Computed properties of Pu3Ga (P4mm)

The starting structure is Crystallography Open Database 1523535.

How was it computed?
PBEsol: plane-wave DFT (VASP), gave the structure
PET-OMat-S: machine-learned potential, relaxed for itself

Computing times, on virtual CPUs of a shared AMD EPYC server
Method | k-points | One run
PBEsol (VASP) | 8×8×5 | 4.2 min on 6 CPUs
mBEEF (VASP) | 8×8×5 | 41 min on 4 CPUs
PET-OMat-S | n/a | under 1 s on 1 CPU
One run is the wall time to compute the 8-atom cell from scratch, at fixed geometry with those k-points, plus any analysis of its bands, orbitals and charges, which differs between methods.

Several 5f metals to which DFT gives moments, such as δ-Pu and UAl2, really have no magnetic order. Spin-orbit coupling is strong in a 5f shell, and a method leaves it out unless its name or settings say otherwise. Spin-orbit coupling splits 5f bands by about 1 eV, so the gaps, masses and densities of states of a method without it are rough. Energies that count from Pu use its fcc form with parallel spins, and not the stable α phase. PBEsol: Without a Hubbard U, the 5f levels lie too near the Fermi level, and PBEsol's volumes for magnetic 5f compounds are typically 4 to 5% below the measured ones. The density of states is a broadened average over interpolated bands, and can be 20% or more from the value at the Fermi level itself. Bulk Pu3Ga was computed with one antiparallel order, which can lower its symmetry. At its relaxed geometry under PBEsol, the parallel order ends within 15 meV per magnetic atom, so the true order is left open.

Where are the atoms?
The crystal is tetragonal (P4mm). Its 8-atom cell in extended XYZ format, in Å:
8
Lattice="0 0 4.557 4.557 0 0 0 7.393 0" pbc="T T T"
Ga 0 0.157 0
Ga 0 3.853 0
Pu 0 2.054 2.279
Pu 2.279 6.825 2.279
Pu 2.279 2.054 0
Pu 0 5.75 2.279
Pu 2.279 3.129 2.279
Pu 2.279 5.75 0

What is known of its stability?
At 0 K, PET-OMat-S finds no imaginary vibration in a supercell of 64 atoms.

What does the calculation predict?
Property | Method and value
Formation energy (eV/atom) | PBEsol gives −0.479, PET-OMat-S gives −0.204
Volume per atom (Å³) | PBEsol gives 19.19, PET-OMat-S gives 20.90
Bulk modulus (GPa) | PET-OMat-S gives 53
Density of states within 0.4 eV of E_F (states/eV per atom) | PBEsol gives 2.47

It has no band gap in PBEsol, and the states at the Fermi level are mainly Pu f. r2SCAN-L in the program VASP has no result, as it failed a test of convergence. r2SCAN in our DFT code has no result, as it didn't converge within the allowed steps.